Relaxed structures: Nb4ZnSnC2

Films of Nb4ZnSnC2 with (11-20) faces were cut to different thicknesses. Each has the bulk's composition, and bare surfaces. The in-plane lattice was held at the bulk's, and all atoms relaxed.

Nb4ZnSnC2 (P-6m2), relaxed in r2SCAN+D3(BJ):
{"group": "P-6m2", "cell": {"a": 3.179, "c": 13.679}, "sites": [["C", "2i", "2/3", "1/3", 0.2422], ["Nb", "2g", 0, 0, 0.3306], ["Nb", "2h", "1/3", "2/3", 0.1581], ["Sn", "1d", "1/3", "2/3", 0.5], ["Zn", "1a", 0, 0, 0]]}

The (11-20) surface of Nb4ZnSnC2 (P-6m2), 4.8 Å film, relaxed in r2SCAN:
24
Lattice="13.7508 0 0 0 5.5334 0 0 0 16.1701" pbc="T T F"
Sn 6.875 1.221 6.116
Nb 4.488 2.848 6.521
Nb 9.263 2.848 6.521
Nb 2.402 0.868 6.648
Nb 11.349 0.868 6.648
C 3.426 4.617 6.585
C 10.325 4.617 6.585
Zn 0 2.315 6.838
Nb 4.752 0.058 8.085
Nb 8.999 0.058 8.085
C 3.51 1.931 8.085
C 10.241 1.931 8.085
Sn 6.875 3.558 8.085
Nb 2.19 3.742 8.085
Nb 11.561 3.742 8.085
Zn 0 5.446 8.085
Zn 0 2.315 9.332
Nb 2.402 0.868 9.522
Nb 11.349 0.868 9.522
Nb 4.488 2.848 9.649
Nb 9.263 2.848 9.649
C 3.426 4.617 9.585
C 10.325 4.617 9.585
Sn 6.875 1.221 10.054

The (11-20) surface of Nb4ZnSnC2 (P-6m2), 4.8 Å film, relaxed in PBEsol:
24
Lattice="13.667 0 0 0 5.4918 0 0 0 16.1701" pbc="T T F"
Sn 6.833 1.165 6.176
Nb 4.473 2.824 6.54
Nb 9.194 2.824 6.54
C 3.408 4.589 6.592
C 10.259 4.589 6.592
Nb 2.36 0.862 6.662
Nb 11.307 0.862 6.662
Zn 0 2.341 6.832
Nb 4.707 0.058 8.085
Nb 8.96 0.058 8.085
C 3.476 1.904 8.085
C 10.191 1.904 8.085
Sn 6.833 3.553 8.085
Nb 2.187 3.707 8.085
Nb 11.48 3.707 8.085
Zn 0 5.408 8.085
Zn 0 2.341 9.338
Nb 2.36 0.862 9.508
Nb 11.307 0.862 9.508
Nb 4.473 2.824 9.63
Nb 9.194 2.824 9.63
C 3.408 4.589 9.578
C 10.259 4.589 9.578
Sn 6.833 1.165 9.994

The (11-20) surface of Nb4ZnSnC2 (P-6m2), 4.8 Å film, relaxed in r2SCAN+D3(BJ):
24
Lattice="13.6781 0 0 0 5.5056 0 0 0 16.1701" pbc="T T F"
Sn 6.839 1.195 6.107
Nb 4.467 2.83 6.519
Nb 9.211 2.83 6.519
Nb 2.379 0.868 6.642
Nb 11.3 0.868 6.642
C 3.406 4.595 6.584
C 10.272 4.595 6.584
Zn 0 2.317 6.836
Nb 4.733 0.06 8.085
Nb 8.945 0.06 8.085
C 3.485 1.918 8.085
C 10.193 1.918 8.085
Sn 6.839 3.526 8.085
Nb 2.17 3.725 8.085
Nb 11.508 3.725 8.085
Zn 0 5.433 8.085
Zn 0 2.317 9.334
Nb 2.379 0.868 9.528
Nb 11.3 0.868 9.528
C 3.406 4.595 9.586
C 10.272 4.595 9.586
Nb 4.467 2.83 9.651
Nb 9.211 2.83 9.651
Sn 6.839 1.195 10.063

The (11-20) surface of Nb4ZnSnC2 (P-6m2), 6.3 Å film, relaxed in r2SCAN:
32
Lattice="13.7508 0 0 0 5.5334 0 0 0 17.7552" pbc="T T F"
Sn 6.875 1.215 6.152
Nb 4.441 2.862 6.516
Nb 9.31 2.862 6.516
Nb 2.339 0.887 6.594
Nb 11.411 0.887 6.594
C 3.354 4.63 6.599
C 10.397 4.63 6.599
Zn 0 2.199 7.528
Zn 0 5.294 7.666
Sn 6.875 3.726 7.83
Nb 4.666 0.053 8.057
Nb 9.085 0.053 8.057
C 3.478 1.916 8.112
C 10.273 1.916 8.112
Nb 2.211 3.724 8.186
Nb 11.54 3.724 8.186
Nb 2.211 0.957 9.57
Nb 11.54 0.957 9.57
C 3.478 4.683 9.643
C 10.273 4.683 9.643
Nb 4.666 2.819 9.698
Nb 9.085 2.819 9.698
Sn 6.875 0.959 9.925
Zn 0 2.527 10.09
Zn 0 4.966 10.227
Nb 4.441 0.096 11.239
Nb 9.31 0.096 11.239
C 3.354 1.863 11.156
C 10.397 1.863 11.156
Nb 2.339 3.654 11.161
Nb 11.411 3.654 11.161
Sn 6.875 3.981 11.603

The (11-20) surface of Nb4ZnSnC2 (P-6m2), 6.3 Å film, relaxed in PBEsol:
32
Lattice="13.667 0 0 0 5.4918 0 0 0 17.7552" pbc="T T F"
Sn 6.833 1.162 6.248
Nb 2.314 0.888 6.598
Nb 11.353 0.888 6.598
Nb 4.431 2.851 6.557
Nb 9.236 2.851 6.557
C 3.32 4.601 6.604
C 10.347 4.601 6.604
Zn 0 2.171 7.571
Zn 0 5.236 7.621
Sn 6.833 3.72 7.871
Nb 4.612 0.055 8.078
Nb 9.055 0.055 8.078
C 3.427 1.899 8.112
C 10.24 1.899 8.112
Nb 2.185 3.698 8.185
Nb 11.482 3.698 8.185
Nb 2.185 0.952 9.57
Nb 11.482 0.952 9.57
C 3.427 4.645 9.643
C 10.24 4.645 9.643
Nb 4.612 2.801 9.677
Nb 9.055 2.801 9.677
Sn 6.833 0.974 9.884
Zn 0 2.49 10.134
Zn 0 4.916 10.184
Nb 4.431 0.106 11.198
Nb 9.236 0.106 11.198
C 3.32 1.855 11.151
C 10.347 1.855 11.151
Nb 2.314 3.634 11.157
Nb 11.353 3.634 11.157
Sn 6.833 3.908 11.508

The (11-20) surface of Nb4ZnSnC2 (P-6m2), 6.3 Å film, relaxed in r2SCAN+D3(BJ):
32
Lattice="13.6781 0 0 0 5.5056 0 0 0 17.7552" pbc="T T F"
Sn 6.839 1.193 6.145
Nb 4.421 2.846 6.512
Nb 9.257 2.846 6.512
Nb 2.321 0.889 6.587
Nb 11.357 0.889 6.587
C 3.334 4.609 6.598
C 10.344 4.609 6.598
Zn 0 2.194 7.526
Zn 0 5.272 7.672
Sn 6.839 3.693 7.836
Nb 4.647 0.054 8.059
Nb 9.031 0.054 8.059
C 3.457 1.906 8.111
C 10.221 1.906 8.111
Nb 2.192 3.706 8.184
Nb 11.486 3.706 8.184
Nb 2.192 0.954 9.571
Nb 11.486 0.954 9.571
C 3.457 4.659 9.644
C 10.221 4.659 9.644
Nb 4.647 2.807 9.697
Nb 9.031 2.807 9.697
Sn 6.839 0.94 9.919
Zn 0 2.52 10.083
Zn 0 4.947 10.229
Nb 4.421 0.093 11.243
Nb 9.257 0.093 11.243
C 3.334 1.856 11.157
C 10.344 1.856 11.157
Nb 2.321 3.642 11.169
Nb 11.357 3.642 11.169
Sn 6.839 3.945 11.611

The (11-20) surface of Nb4ZnSnC2 (P-6m2), 7.9 Å film, relaxed in r2SCAN:
40
Lattice="13.7508 0 0 0 5.5334 0 0 0 19.3402" pbc="T T F"
Sn 6.875 1.167 6.108
Nb 4.434 2.817 6.511
Nb 9.317 2.817 6.511
Nb 2.297 0.846 6.628
Nb 11.454 0.846 6.628
C 3.349 4.59 6.573
C 10.401 4.59 6.573
Zn 0 2.232 7.277
Sn 6.875 3.718 7.782
Nb 4.649 0.048 8.019
Nb 9.102 0.048 8.019
C 3.434 1.886 8.101
C 10.317 1.886 8.101
Nb 2.207 3.708 8.115
Nb 11.544 3.708 8.115
Zn 0 5.41 8.197
Nb 2.263 0.96 9.67
Sn 6.875 1.005 9.67
Nb 11.488 0.96 9.67
Nb 4.594 2.805 9.67
Nb 9.157 2.805 9.67
Zn 0 2.931 9.67
C 3.451 4.669 9.67
C 10.3 4.669 9.67
Zn 0 5.41 11.143
C 3.434 1.886 11.239
C 10.317 1.886 11.239
Nb 2.207 3.708 11.225
Nb 11.544 3.708 11.225
Nb 4.649 0.048 11.321
Nb 9.102 0.048 11.321
Sn 6.875 3.718 11.558
Zn 0 2.232 12.064
Nb 2.297 0.846 12.713
Nb 11.454 0.846 12.713
Nb 4.434 2.817 12.829
Nb 9.317 2.817 12.829
C 3.349 4.59 12.768
C 10.401 4.59 12.768
Sn 6.875 1.167 13.232

The (11-20) surface of Nb4ZnSnC2 (P-6m2), 7.9 Å film, relaxed in PBEsol:
40
Lattice="13.667 0 0 0 5.4918 0 0 0 19.3402" pbc="T T F"
Sn 6.833 1.113 6.211
Nb 2.267 0.828 6.638
Nb 11.4 0.828 6.638
Nb 4.435 2.806 6.566
Nb 9.232 2.806 6.566
C 3.337 4.564 6.578
C 10.33 4.564 6.578
Zn 0 2.221 7.307
Sn 6.833 3.703 7.842
Nb 4.597 0.047 8.054
Nb 9.07 0.047 8.054
C 3.385 1.862 8.105
C 10.282 1.862 8.105
Nb 2.189 3.683 8.112
Nb 11.478 3.683 8.112
Zn 0 5.353 8.115
Nb 2.215 0.956 9.67
Sn 6.833 1.004 9.67
Nb 11.452 0.956 9.67
Nb 4.541 2.783 9.67
Nb 9.126 2.783 9.67
Zn 0 2.998 9.67
C 3.39 4.63 9.67
C 10.277 4.63 9.67
C 3.385 1.862 11.235
C 10.282 1.862 11.235
Nb 2.189 3.683 11.228
Nb 11.478 3.683 11.228
Zn 0 5.353 11.225
Nb 4.597 0.047 11.286
Nb 9.07 0.047 11.286
Sn 6.833 3.703 11.499
Zn 0 2.221 12.033
Nb 2.267 0.828 12.702
Nb 11.4 0.828 12.702
Nb 4.435 2.806 12.775
Nb 9.232 2.806 12.775
C 3.337 4.564 12.762
C 10.33 4.564 12.762
Sn 6.833 1.113 13.129

The (11-20) surface of Nb4ZnSnC2 (P-6m2), 7.9 Å film, relaxed in r2SCAN+D3(BJ):
40
Lattice="13.6781 0 0 0 5.5056 0 0 0 19.3402" pbc="T T F"
Sn 6.839 1.145 6.107
Nb 4.415 2.801 6.509
Nb 9.264 2.801 6.509
Nb 2.274 0.846 6.622
Nb 11.404 0.846 6.622
C 3.331 4.571 6.569
C 10.347 4.571 6.569
Zn 0 2.224 7.296
Sn 6.839 3.686 7.795
Nb 4.628 0.048 8.022
Nb 9.05 0.048 8.022
C 3.412 1.874 8.101
C 10.266 1.874 8.101
Nb 2.192 3.692 8.115
Nb 11.486 3.692 8.115
Zn 0 5.382 8.194
Nb 2.238 0.961 9.67
Sn 6.839 0.988 9.67
Nb 11.44 0.961 9.67
Nb 4.574 2.79 9.67
Nb 9.104 2.79 9.67
Zn 0 2.942 9.67
C 3.429 4.647 9.67
C 10.249 4.647 9.67
Zn 0 5.382 11.146
C 3.412 1.874 11.239
C 10.266 1.874 11.239
Nb 2.192 3.692 11.226
Nb 11.486 3.692 11.226
Nb 4.628 0.048 11.318
Nb 9.05 0.048 11.318
Sn 6.839 3.686 11.545
Zn 0 2.224 12.044
Nb 2.274 0.846 12.718
Nb 11.404 0.846 12.718
Nb 4.415 2.801 12.831
Nb 9.264 2.801 12.831
C 3.331 4.571 12.771
C 10.347 4.571 12.771
Sn 6.839 1.145 13.233
